Monoclinic Zn2GaAlIn2O8 from first principles

Zn2GaAlIn2O8 was built from Zn2GaAl3O8 (R-3m; itself made from ZnAl2O4 by substitution) by replacing 66.7% of the Al by In in an ordered pattern.

We optimised the atoms and lattice with plane-wave PBE in VASP, keeping the symmetry. We then ran the hybrid HSE06@PBE (GPAW) on the result. For comparison we relaxed it with the machine-learned potential MACE-MPA-0+D3(BJ).

Computing times, on virtual CPUs of a shared server
Method | k-points | One run
PBE (VASP) | 5×5×5 | not given
HSE06@PBE (GPAW) | 3×3×3 | 4.8 min on 4 CPUs
MACE-MPA-0+D3(BJ) | n/a | under 1 s on 1 CPU
One run is the wall time to compute the 14-atom cell from scratch, at fixed geometry with those k-points, plus any analysis of its bands, orbitals and charges, which differs between methods.

Property | Method and value
Band gap (eV) | PBE gives 1.73, HSE06@PBE gives 3.23
Formation energy (eV/atom) | PBE gives −1.808, MACE-MPA-0+D3(BJ) gives −2.021
Volume per atom (Å³) | PBE gives 11.78, MACE-MPA-0+D3(BJ) gives 11.54
Bulk modulus (GPa) | MACE-MPA-0+D3(BJ) gives 164
Harmonic-mean electron mass (m_e) | PBE gives 0.217

In PBE the gap is direct; the valence edge is mainly O p.

At 0 K, MACE-MPA-0+D3(BJ) finds no imaginary vibration at the zone centre. Its PBE energy of mixing from Zn2GaAl3O8 and Zn2GaIn3O8 in the R-3m structure is +33 meV/atom.

The crystal is monoclinic (C2/m). Its primitive cell in POSCAR format:
Zn2GaAlIn2O8
1.0
3.0326 1.7508 4.9534
-3.1243 1.7964 4.9931
-0.0064 -3.6039 4.9931
O In Al Zn Ga
8 2 1 2 1
Direct
0.2419 0.2818 0.7182
0.2766 0.7298 0.7298
0.7722 0.7235 0.7235
0.7581 0.2818 0.7182
0.2278 0.2765 0.2765
0.2419 0.7182 0.2818
0.7581 0.7182 0.2818
0.7234 0.2702 0.2702
0.5 0 0.5
0.5 0.5 0
0 0.5 0.5
0.1232 0.1276 0.1276
0.8768 0.8724 0.8724
0.5 0.5 0.5